Tetragonal Au2Zn2In from first principles

The starting structure is a calculated one from the Alexandria database (agm003028854).

Method
Structure relaxed by r2SCAN in our DFT code. Also run on that structure: the hybrid HISS+SOC (our DFT code). Relaxed separately: PBEsol (GPAW) and PBEsol+SOC (our DFT code).

Computing times, on virtual CPUs of a shared AMD EPYC server
Method | k-points | One run
r2SCAN (our DFT code) | 4×4×11 | 58 s on 1 CPU
r2SCAN (VASP) | 4×4×11 | not given
PBEsol (GPAW) | 4×4×11 | not given
PBEsol+SOC (our DFT code) | 4×4×11 | 53 s on 2 CPUs
r2SCAN+SOC (our DFT code) | 4×4×11 | 74 s on 2 CPUs
HSE06 (our DFT code) | 4×4×10 | 71 s on 6 CPUs
HISS+SOC (our DFT code) | 4×4×10 | 3.2 min on 16 CPUs
One run is the wall time to compute the 10-atom cell from scratch, at fixed geometry with those k-points, plus any analysis of its bands, orbitals and charges, which differs between methods.

HISS+SOC tends to make a metal's bands too wide and its moments too large, so a GGA is often nearer to measurement. HISS is a doubly range-separated hybrid on PBE, with exact exchange only at middle range. The density of states is a broadened average over interpolated bands, and can be 20% or more from the value at the Fermi level itself.

Properties
Property | Method and value
Formation energy (eV/atom) | r2SCAN gives −0.156, PBEsol gives −0.162, PBEsol+SOC gives −0.153
Volume per atom (Å³) | r2SCAN gives 17.94, PBEsol gives 17.58, PBEsol+SOC gives 17.43
Density of states at E_F (states/eV per atom) | r2SCAN gives 0.27, PBEsol gives 0.30, HISS+SOC gives 0.21, PBEsol+SOC gives 0.29
Highest phonon at Γ (cm⁻¹) | PBEsol+SOC gives 185

It has no band gap in r2SCAN. It has none in HSE06 or HISS+SOC either.

Stability
At 0 K, PBEsol+SOC finds no imaginary vibration at the zone centre, though the machine-learned potential PET-OMat-S finds it unstable, with imaginary vibration at the zone centre (down to 48i cm⁻¹).

Structure
data_Au2Zn2In
_symmetry_space_group_name_H-M 'P4/mbm'
_symmetry_Int_Tables_number 127
_cell_length_a 7.889
_cell_length_b 7.889
_cell_length_c 2.883
_cell_angle_alpha 90
_cell_angle_beta 90
_cell_angle_gamma 90
loop_
_atom_site_label
_atom_site_fract_x
_atom_site_fract_y
_atom_site_fract_z
Zn1 0.1255 0.3745 0.5
In1 0 0 0
Au1 0.3297 0.1703 0